Relaxed structures: PtNi3Al4

Shear strain was applied to PtNi3Al4 between [001] and [010]. The strain is the decrease of the right angle between them, in hundredths of a radian. Only the atoms relaxed in the strained cells.

PtNi3Al4 (Cmmm), +1.5% shear strain between [001] and [010], relaxed in PBEsol (VASP):
{"group": "C2/m", "cell": {"a": 11.653, "b": 5.861, "c": 2.902, "beta": 90.86}, "sites": [["Al", "8j", 0.1301, 0.2354, 0.5001], ["Ni", "2a", 0, 0, 0], ["Ni", "4i", 0.2436, 0.5, 0.9996], ["Pt", "2b", 0, 0.5, 0]]}

PtNi3Al4 (Cmmm), +3% shear strain between [001] and [010], relaxed in PBEsol (VASP):
{"group": "C2/m", "cell": {"a": 11.654, "b": 5.861, "c": 2.903, "beta": 91.72}, "sites": [["Al", "8j", 0.1301, 0.2353, 0.5003], ["Ni", "2a", 0, 0, 0], ["Ni", "4i", 0.2435, 0.5, 0.9992], ["Pt", "2b", 0, 0.5, 0]]}

PtNi3Al4 (Cmmm), +4.5% shear strain between [001] and [010], relaxed in PBEsol (VASP):
{"group": "C2/m", "cell": {"a": 11.656, "b": 5.861, "c": 2.903, "beta": 92.58}, "sites": [["Al", "8j", 0.1301, 0.2352, 0.5004], ["Ni", "2a", 0, 0, 0], ["Ni", "4i", 0.2435, 0.5, 0.9988], ["Pt", "2b", 0, 0.5, 0]]}
